Relaxed structures: SrYNi2Ge4

In SrYNi2Ge4, one Sr atom in 4 was replaced by Ba or La. All runs used one cell of 32 atoms, in which the atoms and the lattice relaxed.

SrYNi2Ge4 (C2), relaxed in r2SCAN:
{"group": "C2", "cell": {"a": 4.234, "b": 16.996, "c": 4.135, "beta": 90.01}, "sites": [["Ge", "2a", 0, 0.3546, 0], ["Ge", "2a", 0, 0.6511, 0], ["Ge", "2b", 0, 0.5656, 0.5], ["Ge", "2b", 0, 0.8537, 0.5], ["Ni", "2a", 0, 0.7848, 0], ["Ni", "2b", 0, 0.4233, 0.5], ["Sr", "2a", 0, 0.9993, 0], ["Y", "2b", 0, 0.218, 0.5]]}

SrYNi2Ge4 (C2), relaxed in PBEsol:
{"group": "C2", "cell": {"a": 4.185, "b": 16.87, "c": 4.12, "beta": 90.02}, "sites": [["Ge", "2a", 0, 0.3547, 0], ["Ge", "2a", 0, 0.6507, 0], ["Ge", "2b", 0, 0.5653, 0.5], ["Ge", "2b", 0, 0.8539, 0.5], ["Ni", "2a", 0, 0.7847, 0], ["Ni", "2b", 0, 0.4241, 0.5], ["Sr", "2a", 0, 0.9992, 0], ["Y", "2b", 0, 0.2178, 0.5]]}

SrYNi2Ge4 (C2), relaxed in r2SCAN+rVV10:
{"group": "C2", "cell": {"a": 4.211, "b": 16.94, "c": 4.122, "beta": 90.02}, "sites": [["Ge", "2a", 0, 0.3547, 0], ["Ge", "2a", 0, 0.651, 0], ["Ge", "2b", 0, 0.5656, 0.5], ["Ge", "2b", 0, 0.8537, 0.5], ["Ni", "2a", 0, 0.7847, 0], ["Ni", "2b", 0, 0.4236, 0.5], ["Sr", "2a", 0, 0.9993, 0], ["Y", "2b", 0, 0.2178, 0.5]]}

SrYNi2Ge4 (started in C2), relaxed in HSE06:
{"group": "Amm2", "cell": {"a": 4.116, "b": 4.209, "c": 17.102}, "sites": [["Ge", "2a", 0, 0, 0.3546], ["Ge", "2a", 0, 0, 0.6512], ["Ge", "2b", 0.5, 0, 0.5659], ["Ge", "2b", 0.5, 0, 0.8536], ["Ni", "2a", 0, 0, 0.7847], ["Ni", "2b", 0.5, 0, 0.423], ["Sr", "2a", 0, 0, 0.9987], ["Y", "2b", 0.5, 0, 0.2186]]}

Ba substituting for Sr in SrYNi2Ge4 (C2), 1 in 4, relaxed in r2SCAN:
32
Lattice="0.0007 8.5168 0 -8.3037 -4.2591 0 4.1518 2.1295 8.5241" pbc="T T T"
Sr -4.139 -0.003 0.019
Ba 0 0 0
Sr -4.164 4.261 0.019
Sr 0 4.258 0.013
Ni -6.213 -2.111 1.321
Ni -6.215 2.109 1.322
Ni -2.088 2.149 1.322
Ni -2.09 6.368 1.321
Ge -4.152 -2.13 2.492
Ge -6.237 -0.001 2.506
Ge -2.096 0 2.508
Ge -4.152 2.129 2.483
Ge 0.002 2.153 2.489
Ge -6.207 4.258 2.508
Ge -2.066 4.259 2.506
Ge -0.002 6.363 2.489
Ni 0 0 3.646
Ni -4.163 0.004 3.666
Ni -4.14 4.253 3.666
Ni 0 4.258 3.684
Y -2.074 2.129 4.802
Y 2.083 2.129 4.803
Y -2.082 6.388 4.803
Y 2.075 6.388 4.802
Ge -4.155 0.03 5.936
Ge 0 0 5.924
Ge -4.148 4.228 5.936
Ge 0 4.258 5.951
Ge -2.055 0.041 7.383
Ge -2.054 4.218 7.394
Ge 2.054 4.299 7.394
Ge 2.056 8.476 7.383

Ba substituting for Sr in SrYNi2Ge4 (C2), 1 in 4, relaxed in PBEsol:
32
Lattice="0.0011 8.414 0 -8.2722 -4.2081 0 4.1361 2.104 8.4547" pbc="T T T"
Sr -4.123 -0.003 0.019
Ba 0 0 0.002
Sr -4.149 4.209 0.019
Sr 0.001 4.207 0.019
Ni -6.189 -2.088 1.292
Ni -6.192 2.086 1.295
Ni -2.079 2.12 1.295
Ni -2.082 6.294 1.292
Ge -4.136 -2.104 2.471
Ge -6.21 -0.002 2.481
Ge -2.084 -0.001 2.48
Ge -4.136 2.103 2.461
Ge 0.003 2.122 2.465
Ge -6.187 4.207 2.48
Ge -2.061 4.208 2.481
Ge -0.002 6.292 2.465
Ni -4.144 0.004 3.64
Ni 0 0 3.621
Ni -4.127 4.202 3.64
Ni 0.001 4.207 3.652
Y -2.064 2.102 4.765
Y 2.075 2.103 4.769
Y -2.074 6.311 4.769
Y 2.065 6.311 4.765
Ge -4.138 0.029 5.898
Ge 0 0 5.885
Ge -4.133 4.177 5.898
Ge 0.001 4.207 5.907
Ge -2.05 0.04 7.333
Ge -2.049 4.167 7.342
Ge 2.05 4.247 7.342
Ge 2.051 8.374 7.333

Ba substituting for Sr in SrYNi2Ge4 (C2), 1 in 4, relaxed in r2SCAN+rVV10:
32
Lattice="0.0016 8.4695 0 -8.2778 -4.2364 0 4.1389 2.1182 8.4937" pbc="T T T"
Sr -4.125 -0.004 0.018
Ba 0 0 0
Sr -4.151 4.237 0.018
Sr 0.001 4.235 0.013
Ni -6.194 -2.1 1.31
Ni -6.195 2.097 1.312
Ni -2.081 2.136 1.312
Ni -2.083 6.333 1.31
Ge -4.139 -2.118 2.482
Ge -6.217 -0.002 2.495
Ge -2.089 -0.001 2.497
Ge -4.138 2.117 2.473
Ge 0.003 2.141 2.479
Ge -6.187 4.234 2.497
Ge -2.059 4.235 2.495
Ge -0.001 6.328 2.479
Ni 0 0 3.634
Ni -4.15 0.004 3.653
Ni -4.126 4.23 3.653
Ni 0.001 4.235 3.671
Y -2.066 2.116 4.789
Y 2.076 2.117 4.791
Y -2.074 6.353 4.791
Y 2.068 6.353 4.789
Ge -4.142 0.028 5.917
Ge 0 0 5.905
Ge -4.134 4.205 5.917
Ge 0.001 4.235 5.931
Ge -2.049 0.041 7.359
Ge -2.047 4.193 7.37
Ge 2.049 4.276 7.37
Ge 2.051 8.428 7.359

Ba substituting for Sr in SrYNi2Ge4 (C2), 1 in 4, relaxed in HSE06:
32
Lattice="-0.0004 8.4624 0 -8.2675 -4.2308 0 4.1338 2.1154 8.5745" pbc="T T T"
Sr -4.123 -0.003 0.028
Ba 0 0 0.013
Sr -4.145 4.234 0.028
Sr 0 4.231 0.024
Ni -6.186 -2.097 1.336
Ni -6.189 2.097 1.339
Ni -2.079 2.134 1.339
Ni -2.082 6.329 1.336
Ge -4.134 -2.115 2.508
Ge -6.209 -0.001 2.522
Ge -2.088 -0.001 2.521
Ge -4.134 2.116 2.499
Ge 0.003 2.14 2.501
Ge -6.18 4.232 2.521
Ge -2.058 4.232 2.522
Ge -0.003 6.322 2.501
Ni -4.145 0.004 3.69
Ni 0 0 3.662
Ni -4.123 4.228 3.69
Ni 0 4.231 3.708
Y -2.066 2.115 4.819
Y 2.074 2.114 4.824
Y -2.074 6.348 4.824
Y 2.066 6.347 4.819
Ge -4.136 0.03 5.971
Ge 0 0 5.952
Ge -4.131 4.202 5.971
Ge 0 4.231 5.984
Ge -2.049 0.037 7.419
Ge -2.048 4.195 7.433
Ge 2.048 4.268 7.433
Ge 2.048 8.425 7.419

La substituting for Sr in SrYNi2Ge4 (C2), 1 in 4, relaxed in r2SCAN:
32
Lattice="-0.0012 8.4547 0 -8.2808 -4.2262 0 4.1404 2.1131 8.4837" pbc="T T T"
Sr -4.158 0 0.007
Sr -4.124 4.228 0.007
Sr -0.001 4.227 0.007
La 0 0 0.059
Ni -6.212 -2.12 1.291
Ni -6.217 2.122 1.294
Ni -2.065 2.107 1.294
Ni -2.07 6.349 1.291
Ge -4.14 -2.113 2.467
Ge -6.208 0 2.478
Ge -2.082 -0.001 2.484
Ge -4.141 2.114 2.464
Ge 0.002 2.12 2.469
Ge -6.2 4.229 2.484
Ge -2.074 4.229 2.478
Ge -0.003 6.335 2.469
Ni 0 0 3.629
Ni -0.001 4.227 3.641
Ni -4.142 0.002 3.656
Ni -4.139 4.226 3.656
Y -2.075 2.117 4.787
Y 2.067 2.116 4.798
Y -2.068 6.338 4.798
Y 2.074 6.338 4.787
Ge -4.141 -0.024 5.929
Ge 0 0 5.904
Ge -0.001 4.227 5.913
Ge -4.141 4.252 5.929
Ge -2.072 -0.022 7.37
Ge 2.073 4.204 7.374
Ge -2.074 4.251 7.374
Ge 2.071 8.477 7.37

La substituting for Sr in SrYNi2Ge4 (C2), 1 in 4, relaxed in PBEsol:
32
Lattice="-0.0006 8.3585 0 -8.2481 -4.1786 0 4.124 2.0893 8.4214" pbc="T T T"
Sr -4.141 0 0.011
Sr -4.108 4.18 0.011
Sr 0 4.179 0.009
La 0 0 0.061
Ni -6.188 -2.097 1.269
Ni -6.192 2.098 1.272
Ni -2.056 2.082 1.272
Ni -2.061 6.277 1.269
Ge -4.124 -2.089 2.448
Ge -4.124 2.09 2.445
Ge 0.002 2.095 2.448
Ge -0.003 6.263 2.448
Ge -6.183 -0.001 2.456
Ge -2.074 -0.001 2.462
Ge -6.175 4.181 2.462
Ge -2.065 4.181 2.456
Ni -4.126 0.001 3.632
Ni 0 0 3.605
Ni -4.123 4.178 3.632
Ni 0 4.179 3.619
Y -2.069 2.093 4.753
Y 2.059 2.092 4.764
Y -2.059 6.266 4.764
Y 2.068 6.265 4.753
Ge -4.125 -0.026 5.894
Ge 0 0 5.868
Ge -4.124 4.206 5.894
Ge 0 4.179 5.878
Ge -2.063 -0.024 7.319
Ge -2.064 4.204 7.323
Ge 2.063 4.154 7.323
Ge 2.062 8.383 7.319

La substituting for Sr in SrYNi2Ge4 (C2), 1 in 4, relaxed in r2SCAN+rVV10:
32
Lattice="-0.0006 8.4097 0 -8.2586 -4.2043 0 4.1293 2.1021 8.4522" pbc="T T T"
Sr -4.145 0 0.007
Sr -4.114 4.205 0.007
Sr 0 4.205 0.008
La 0 0 0.058
Ni -6.195 -2.109 1.282
Ni -6.2 2.11 1.285
Ni -2.059 2.096 1.285
Ni -2.065 6.315 1.282
Ge -4.129 -2.102 2.456
Ge -6.191 -0.001 2.468
Ge -2.077 -0.001 2.475
Ge -4.13 2.103 2.453
Ge 0.002 2.11 2.457
Ge -6.182 4.206 2.475
Ge -2.068 4.206 2.468
Ge -0.003 6.3 2.457
Ni -4.132 0.002 3.643
Ni 0 0 3.615
Ni -4.127 4.204 3.643
Ni 0 4.205 3.63
Y -2.07 2.105 4.773
Y 2.061 2.105 4.784
Y -2.062 6.305 4.784
Y 2.069 6.304 4.773
Ge -4.13 -0.023 5.91
Ge 0 0 5.885
Ge -4.129 4.229 5.91
Ge 0 4.205 5.895
Ge -2.066 -0.021 7.341
Ge -2.067 4.226 7.345
Ge 2.067 4.183 7.345
Ge 2.065 8.431 7.341

La substituting for Sr in SrYNi2Ge4 (C2), 1 in 4, relaxed in HSE06:
32
Lattice="-0.0021 8.4119 0 -8.2504 -4.2038 0 4.1252 2.1019 8.5156" pbc="T T T"
Sr -4.144 0.001 0.012
Sr -4.109 4.207 0.012
Sr -0.001 4.206 0.014
La 0 0 0.065
Ni -6.187 -2.107 1.302
Ni -6.194 2.109 1.307
Ni -2.059 2.099 1.307
Ni -2.065 6.315 1.302
Ge -4.125 -2.102 2.48
Ge -6.183 -0.001 2.488
Ge -2.075 -0.001 2.49
Ge -4.126 2.104 2.476
Ge 0.003 2.109 2.477
Ge -6.178 4.209 2.49
Ge -2.07 4.209 2.488
Ge -0.005 6.303 2.477
Ni 0 0 3.634
Ni -4.125 0.003 3.669
Ni -4.127 4.205 3.669
Ni -0.001 4.206 3.651
Y -2.068 2.107 4.8
Y 2.058 2.105 4.814
Y -2.06 6.307 4.814
Y 2.066 6.305 4.8
Ge 0 0 5.922
Ge -0.001 4.206 5.934
Ge -4.126 -0.029 5.952
Ge -4.127 4.237 5.952
Ge -2.064 -0.026 7.392
Ge -2.067 4.233 7.397
Ge 2.065 4.178 7.397
Ge 2.062 8.438 7.392
